Relaxed structures: AlBNP

Biaxial strain was applied to AlBNP in the (0001) plane. Positive strain is tensile. Indices refer to the conventional cell of the ordered crystal (P3m1). The atoms and the rest of the lattice relaxed, so that the only stress is the imposed one.

AlBNP (P3m1), -1% biaxial strain in the (0001) plane, relaxed in PBEsol (Quantum ESPRESSO):
{"group": "P3m1", "cell": {"a": 3.123, "c": 5.322}, "sites": [["Al", "1b", "1/3", "2/3", 0.0461], ["B", "1a", 0, 0, 0.4534], ["N", "1a", 0, 0, 0.1542], ["P", "1b", "1/3", "2/3", 0.5963]]}

AlBNP (P3m1), -1% biaxial strain in the (0001) plane, relaxed in r2SCAN (VASP):
{"group": "P3m1", "cell": {"a": 3.126, "c": 5.32}, "sites": [["Al", "1b", "1/3", "2/3", 0.0474], ["B", "1a", 0, 0, 0.4541], ["N", "1a", 0, 0, 0.1521], ["P", "1b", "1/3", "2/3", 0.5965]]}

AlBNP (P3m1), -2% biaxial strain in the (0001) plane, relaxed in PBEsol (Quantum ESPRESSO):
{"group": "P3m1", "cell": {"a": 3.092, "c": 5.339}, "sites": [["Al", "1b", "1/3", "2/3", 0.0448], ["B", "1a", 0, 0, 0.4532], ["N", "1a", 0, 0, 0.1554], ["P", "1b", "1/3", "2/3", 0.5966]]}

AlBNP (P3m1), -2% biaxial strain in the (0001) plane, relaxed in r2SCAN (VASP):
{"group": "P3m1", "cell": {"a": 3.095, "c": 5.335}, "sites": [["Al", "1b", "1/3", "2/3", 0.0462], ["B", "1a", 0, 0, 0.454], ["N", "1a", 0, 0, 0.1531], ["P", "1b", "1/3", "2/3", 0.5967]]}

AlBNP (P3m1), -3% biaxial strain in the (0001) plane, relaxed in PBEsol (Quantum ESPRESSO):
{"group": "P3m1", "cell": {"a": 3.06, "c": 5.356}, "sites": [["Al", "1b", "1/3", "2/3", 0.0434], ["B", "1a", 0, 0, 0.453], ["N", "1a", 0, 0, 0.1567], ["P", "1b", "1/3", "2/3", 0.597]]}

AlBNP (P3m1), -3% biaxial strain in the (0001) plane, relaxed in PBE (VASP):
{"group": "P3m1", "cell": {"a": 3.078, "c": 5.378}, "sites": [["Al", "1b", "1/3", "2/3", 0.044], ["B", "1a", 0, 0, 0.4534], ["N", "1a", 0, 0, 0.1559], ["P", "1b", "1/3", "2/3", 0.5966]]}

AlBNP (P3m1), -3% biaxial strain in the (0001) plane, relaxed in r2SCAN (VASP):
{"group": "P3m1", "cell": {"a": 3.063, "c": 5.351}, "sites": [["Al", "1b", "1/3", "2/3", 0.0449], ["B", "1a", 0, 0, 0.4538], ["N", "1a", 0, 0, 0.1542], ["P", "1b", "1/3", "2/3", 0.597]]}

AlBNP (P3m1), -3% biaxial strain in the (0001) plane, other dimensions held, relaxed in PBEsol (Quantum ESPRESSO):
{"group": "P3m1", "cell": {"a": 3.06, "c": 5.306}, "sites": [["Al", "1b", "1/3", "2/3", 0.0436], ["B", "1a", 0, 0, 0.4533], ["N", "1a", 0, 0, 0.1556], ["P", "1b", "1/3", "2/3", 0.5975]]}

AlBNP (P3m1), -3% biaxial strain in the (0001) plane, other dimensions held, relaxed in PBE (VASP):
{"group": "P3m1", "cell": {"a": 3.078, "c": 5.331}, "sites": [["Al", "1b", "1/3", "2/3", 0.0442], ["B", "1a", 0, 0, 0.4537], ["N", "1a", 0, 0, 0.1549], ["P", "1b", "1/3", "2/3", 0.5971]]}

AlBNP (P3m1), -3% biaxial strain in the (0001) plane, other dimensions held, relaxed in r2SCAN (VASP):
{"group": "P3m1", "cell": {"a": 3.063, "c": 5.305}, "sites": [["Al", "1b", "1/3", "2/3", 0.0452], ["B", "1a", 0, 0, 0.454], ["N", "1a", 0, 0, 0.1533], ["P", "1b", "1/3", "2/3", 0.5975]]}
